Relaxed structures: GaNbS2Se2

In a sheet of GaNbS2Se2, every S atom was replaced by O or Te. Each began in the structure of GaNbS2Se2, and the atoms and the in-plane lattice relaxed within its symmetry.

A sheet of GaNbS2Se2, relaxed in PBE (VASP):
6
Lattice="3.5659 0 0 0 6.6065 0 0 0 16.1508" pbc="T T F"
Se 0 2.463 6.526
Se 1.783 5.432 6.759
Ga 0 0.286 7.674
Nb 1.783 3.187 8.445
S 1.783 1.029 9.359
S 0 4.12 9.696

A sheet of GaNbS2Se2, relaxed in r2SCAN (VASP):
6
Lattice="3.558 0 0 0 6.5467 0 0 0 16.1508" pbc="T T F"
Se 0 2.426 6.547
Se 1.779 5.406 6.758
Ga 0 0.268 7.669
Nb 1.779 3.156 8.445
S 1.779 1.011 9.355
S 0 4.1 9.683

A sheet of GaNbO2Se2, unstable to distortion according to a learned potential, relaxed in PBE (VASP):
6
Lattice="3.4788 0 0 0 6.8247 0 0 0 15.9295" pbc="T T F"
Se 0 2.635 6.518
Se 1.739 5.684 6.91
Ga 0 0.395 7.283
Nb 1.739 3.15 8.611
O 1.739 1.444 9.037
O 0 3.755 9.302

A sheet of GaNbO2Se2, unstable to distortion according to a learned potential, relaxed in r2SCAN (VASP):
6
Lattice="3.4513 0 0 0 6.7429 0 0 0 15.9295" pbc="T T F"
Se 0 2.576 6.5
Se 1.726 5.632 6.961
Ga 0 0.398 7.376
Nb 1.726 3.125 8.565
O 1.726 1.413 8.987
O 0 3.713 9.271

A sheet of GaNbTe2Se2, unstable to distortion according to a learned potential, relaxed in PBE (VASP) (doubtful):
6
Lattice="3.6032 0 0 0 6.9585 0 0 0 16.3956" pbc="T T F"
Se 0 2.272 6.524
Se 1.802 5.819 6.738
Nb 1.802 3.528 7.782
Ga 0 6.775 8.345
Te 1.802 1.472 9.805
Te 0 4.489 9.845

A sheet of GaNbTe2Se2, unstable to distortion according to a learned potential, relaxed in r2SCAN (VASP):
6
Lattice="3.6366 0 0 0 7.0753 0 0 0 16.3956" pbc="T T F"
Se 0 2.574 6.444
Se 1.818 5.957 6.812
Nb 1.818 3.608 7.824
Ga 0 6.732 8.435
Te 1.818 1.362 9.624
Te 0 4.531 9.901
